Relaxed structures: DyNi4Cd

In DyNi4Cd, one Cd atom in 4 was replaced by In or Au. All runs used one cell of 24 atoms, in which the atoms and the lattice relaxed.

DyNi4Cd (F-43m), spin-polarized, not the ground state, relaxed in r2SCAN (VASP):
{"group": "F-43m", "cell": {"a": 6.972}, "sites": [["Cd", "4d", 0.25, 0.25, 0.75], ["Dy", "4a", 0, 0, 0], ["Ni", "16e", 0.1238, 0.1238, 0.3762]]}

In substituting for Cd in DyNi4Cd (F-43m), 1 in 4, spin-polarized, not the ground state, relaxed in PBEsol (our DFT code):
{"group": "P-43m", "cell": {"a": 6.912}, "sites": [["Cd", "3d", 0, 0, 0.5], ["Dy", "4e", 0.248, 0.248, 0.752], ["In", "1b", 0.5, 0.5, 0.5], ["Ni", "4e", 0.1261, 0.1261, 0.1261], ["Ni", "12i", 0.1266, 0.3746, 0.3746]]}
